Relaxed structures: Ge2SiC

One point defect at a time was put into Ge2SiC: C vacancy (site 1 of 3); Si vacancy (next to 2 Ge and 2 Si). The perfect cell has 24 atoms. Its lattice was held, and the atoms relaxed.

A neutral C vacancy (site 1 of 3) in Ge2SiC (Pm), 24-atom cell, relaxed in r2SCAN:
23
Lattice="0 -7.0705 0 6.2581 -3.5353 -0.0221 -0.031 -3.5353 8.6545" pbc="T T T"
Ge 0.054 -7.071 0.251
Ge 0.565 -3.535 0.402
Ge 3.193 -8.805 1.959
Ge 3.193 -5.336 1.959
C 0.103 -7.071 2.332
C 0.187 -3.535 2.409
Si 4.481 -10.606 2.695
Si 4.582 -7.071 2.701
Ge 1.023 -8.809 3.105
Ge 1.023 -5.332 3.105
Si 4.06 -10.606 4.971
Si 4.184 -7.071 4.979
C 1.079 -8.803 5.132
C 1.079 -5.338 5.132
Ge 5.439 -12.329 5.75
Ge 5.439 -8.883 5.75
Si 1.977 -7.071 5.778
Si 1.78 -3.535 5.812
C 1.701 -10.606 7.735
Ge 5.058 -12.192 8.1
Ge 5.058 -9.02 8.1
Ge 2.54 -8.815 8.204
Ge 2.54 -5.326 8.204

A neutral C vacancy (site 1 of 3) in Ge2SiC (Pm), 24-atom cell, relaxed in PBEsol:
23
Lattice="0 -7.0125 0 6.2771 -3.5062 -0.0221 -0.0313 -3.5062 8.6213" pbc="T T T"
Ge 0.032 -7.012 0.251
Ge 0.642 -3.506 0.415
Ge 3.221 -8.724 1.917
Ge 3.221 -5.301 1.917
C 0.124 -7.012 2.326
C 0.235 -3.506 2.411
Si 4.525 -10.519 2.682
Si 4.651 -7.012 2.692
Ge 1.046 -8.728 3.1
Ge 1.046 -5.297 3.1
Si 4.04 -10.519 4.946
Si 4.184 -7.012 4.965
C 1.078 -8.722 5.117
C 1.078 -5.303 5.117
Ge 5.459 -12.216 5.747
Ge 5.459 -8.821 5.747
Si 1.973 -7.012 5.785
Si 1.753 -3.506 5.781
C 1.665 -10.519 7.695
Ge 5.037 -12.027 8.11
Ge 5.037 -9.011 8.11
Ge 2.505 -8.719 8.115
Ge 2.505 -5.306 8.115

A neutral Si vacancy (next to 2 Ge and 2 Si) in Ge2SiC (Pm), 24-atom cell, relaxed in r2SCAN:
23
Lattice="0 -7.0705 0 6.2581 -3.5353 -0.0221 -0.031 -3.5353 8.6545" pbc="T T T"
Ge 0.177 -7.071 0.235
Ge 0.103 -3.535 0.309
Ge 3.284 -8.734 2.103
Ge 3.284 -5.407 2.103
C 0.158 -7.071 2.312
C 0.187 -3.535 2.397
Si 4.529 -10.606 2.658
Ge 1.077 -8.821 3.071
Si 4.676 -7.071 3.111
Ge 1.077 -5.32 3.071
Si 4.109 -10.606 4.931
C 1.067 -8.837 5.103
C 1.067 -5.305 5.103
Ge 5.336 -8.643 5.501
Ge 5.336 -5.498 5.501
Si 1.848 -3.535 5.802
Si 1.295 -7.071 5.971
C 1.866 -10.606 7.729
C 1.794 -7.071 7.809
Ge 5.135 -12.399 7.889
Ge 5.135 -8.813 7.889
Ge 2.783 -8.859 8.357
Ge 2.783 -5.282 8.357

A neutral Si vacancy (next to 2 Ge and 2 Si) in Ge2SiC (Pm), 24-atom cell, relaxed in PBEsol:
23
Lattice="0 -7.0125 0 6.2771 -3.5062 -0.0221 -0.0313 -3.5062 8.6213" pbc="T T T"
Ge 0.185 -7.012 0.252
Ge 0.115 -3.506 0.353
Ge 3.326 -8.642 2.081
Ge 3.326 -5.383 2.081
C 0.188 -7.012 2.315
C 0.239 -3.506 2.407
Si 4.578 -10.519 2.654
Ge 1.116 -8.742 3.072
Si 4.756 -7.012 3.141
Ge 1.116 -5.283 3.072
Si 4.118 -10.519 4.933
C 1.065 -8.769 5.091
C 1.065 -5.256 5.091
Ge 5.336 -8.504 5.424
Ge 5.336 -5.521 5.424
Si 1.834 -3.506 5.772
Si 1.169 -7.012 5.979
C 1.846 -10.519 7.696
Ge 5.13 -12.287 7.828
Ge 5.13 -8.751 7.828
C 1.772 -7.012 7.789
Ge 2.766 -8.783 8.306
Ge 2.766 -5.242 8.306
